Relaxed structures: InGa2AlO6

Biaxial strain was applied to InGa2AlO6 in the (0001) plane. Positive strain is tensile. The atoms and the rest of the lattice relaxed, so that the only stress is the imposed one.

InGa2AlO6 (R3), +1% biaxial strain in the (0001) plane, relaxed in PBE (VASP):
{"group": "R3", "cell": {"a": 5.194, "c": 13.558}, "sites": [["Al", "3a", 0, 0, 0.3529], ["Ga", "3a", 0, 0, 0.1417], ["Ga", "3a", 0, 0, 0.8536], ["In", "3a", 0, 0, 0.6356], ["O", "9b", 0.0252, 0.3379, 0.42], ["O", "9b", 0.067, 0.7018, 0.9187]]}

InGa2AlO6 (R3), +2% biaxial strain in the (0001) plane, relaxed in PBE (VASP):
{"group": "R3", "cell": {"a": 5.246, "c": 13.467}, "sites": [["Al", "3a", 0, 0, 0.3532], ["Ga", "3a", 0, 0, 0.1412], ["Ga", "3a", 0, 0, 0.8545], ["In", "3a", 0, 0, 0.6351], ["O", "9b", 0.0252, 0.338, 0.42], ["O", "9b", 0.0666, 0.7008, 0.9187]]}

InGa2AlO6 (R3), +3% biaxial strain in the (0001) plane, relaxed in PBE (VASP):
{"group": "R3", "cell": {"a": 5.297, "c": 13.38}, "sites": [["Al", "3a", 0, 0, 0.3535], ["Ga", "3a", 0, 0, 0.1407], ["Ga", "3a", 0, 0, 0.8554], ["In", "3a", 0, 0, 0.6346], ["O", "9b", 0.0251, 0.3381, 0.42], ["O", "9b", 0.0662, 0.6999, 0.9186]]}

InGa2AlO6 (R3), +3% biaxial strain in the (0001) plane, other dimensions held, relaxed in PBE (VASP):
{"group": "R3", "cell": {"a": 5.297, "c": 13.652}, "sites": [["Al", "3a", 0, 0, 0.3534], ["Ga", "3a", 0, 0, 0.1419], ["Ga", "3a", 0, 0, 0.8552], ["In", "3a", 0, 0, 0.6367], ["O", "9b", 0.0246, 0.3381, 0.4195], ["O", "9b", 0.0656, 0.6993, 0.9181]]}
